Computed properties of CaZr4Zn5 (P4/mmm)

The starting structure is a calculated one from the Alexandria database (agm006118067).

Method
Structure relaxed by r2SCAN in our DFT code. Also run on that structure: the hybrid HSE06 (our DFT code). Relaxed separately: PBEsol (our DFT code) and the machine-learned potential PET-OMAD-S.

Computing times, on virtual CPUs of a shared AMD EPYC server
Method | k-points | One run
r2SCAN (our DFT code) | 10×10×2 | 69 s on 1 CPU
r2SCAN (GPAW) | 10×10×2 | not given
PBEsol (our DFT code) | 10×10×2 | 49 s on 1 CPU
MS-B86bl (VASP) | 10×10×2 | not given
r2SCAN+SOC (our DFT code) | 10×10×2 | 78 s on 2 CPUs
HSE06 (our DFT code) | 10×10×2 | 59 s on 6 CPUs
PET-OMAD-S | n/a | under 1 s on 1 CPU
One run is the wall time to compute the 10-atom cell from scratch, at fixed geometry with those k-points, plus any analysis of its bands, orbitals and charges, which differs between methods.

HSE06 tends to make a metal's bands too wide and its moments too large, so a GGA is often nearer to measurement. The density of states is a broadened average over interpolated bands, and can be 20% or more from the value at the Fermi level itself.

Properties
Property | Method and value
Formation energy (eV/atom) | r2SCAN gives −0.287, PBEsol gives −0.258, PET-OMAD-S gives −0.267
Volume per atom (Å³) | r2SCAN gives 19.28, PBEsol gives 18.74, PET-OMAD-S gives 18.71
Bulk modulus (GPa) | PBEsol gives 93, PET-OMAD-S gives 88
Density of states at E_F (states/eV per atom) | r2SCAN gives 0.35, HSE06 gives 0.25, PBEsol gives 0.48
Shear modulus (GPa) | PBEsol gives 42, PET-OMAD-S gives 33
Debye temperature from elasticity (K) | PBEsol gives 318, PET-OMAD-S gives 283
Highest phonon at Γ (cm⁻¹) | PBEsol gives 204, PET-OMAD-S gives 201

It has no band gap in r2SCAN, and the states at the Fermi level are mainly Zr d. It has none in HSE06 either.

Stability
At 0 K, PBEsol finds no imaginary vibration at the zone centre.

Structure
The crystal is tetragonal (P4/mmm). Its primitive cell in POSCAR format:
CaZr4Zn5
1.0
3.3826 0 0
0 3.3826 0
0 0 16.8539
Ca Zn Zr
1 5 4
Direct
0 0 0
0.5 0.5 0.5
0.5 0.5 0.1202
0.5 0.5 0.8798
0.5 0.5 0.3075
0.5 0.5 0.6925
0 0 0.209
0 0 0.791
0 0 0.4035
0 0 0.5965